Relaxed structures: VPt2Si3

In VPt2Si3, every V atom was replaced by Zr, Nb or Ta. Each began in the structure of VPt2Si3, and the atoms and the lattice relaxed within its symmetry.

ZrPt2Si3 (Pmc21), relaxed in LDA (VASP):
{"group": "Pmc2_1", "cell": {"a": 3.626, "b": 9.569, "c": 5.463}, "sites": [["Pt", "2a", 0, 0.2737, 0.9944], ["Pt", "2b", 0.5, 0.0362, 0.9853], ["Si", "2a", 0, 0.1122, 0.648], ["Si", "2b", 0.5, 0.207, 0.3106], ["Si", "2b", 0.5, 0.416, 0.8728], ["Zr", "2a", 0, 0.3903, 0.4876]]}

TaPt2Si3 (Pmc21), relaxed in LDA (VASP):
{"group": "Pmc2_1", "cell": {"a": 3.552, "b": 9.229, "c": 5.455}, "sites": [["Pt", "2a", 0, 0.2825, 0.002], ["Pt", "2b", 0.5, 0.0332, 0.9955], ["Si", "2a", 0, 0.1215, 0.6547], ["Si", "2b", 0.5, 0.2187, 0.3151], ["Si", "2b", 0.5, 0.4307, 0.8334], ["Ta", "2a", 0, 0.3967, 0.4979]]}

TaPt2Si3 (Pmc21), held on the lattice of VPt2Si3, relaxed in r2SCAN (VASP):
{"group": "Pmc2_1", "cell": {"a": 3.474, "b": 9.094, "c": 5.428}, "sites": [["Pt", "2a", 0, 0.2819, 0.0034], ["Pt", "2b", 0.5, 0.0338, 0.9919], ["Si", "2a", 0, 0.123, 0.652], ["Si", "2b", 0.5, 0.2172, 0.3194], ["Si", "2b", 0.5, 0.4312, 0.8329], ["Ta", "2a", 0, 0.3962, 0.4991]]}

TaPt2Si3 (Pmc21), held on the lattice of VPt2Si3, relaxed in LDA (VASP):
{"group": "Pmc2_1", "cell": {"a": 3.45, "b": 9.006, "c": 5.376}, "sites": [["Pt", "2a", 0, 0.2825, 0.0053], ["Pt", "2b", 0.5, 0.0358, 0.9881], ["Si", "2a", 0, 0.122, 0.6528], ["Si", "2b", 0.5, 0.2179, 0.3201], ["Si", "2b", 0.5, 0.4318, 0.8324], ["Ta", "2a", 0, 0.3963, 0.5]]}
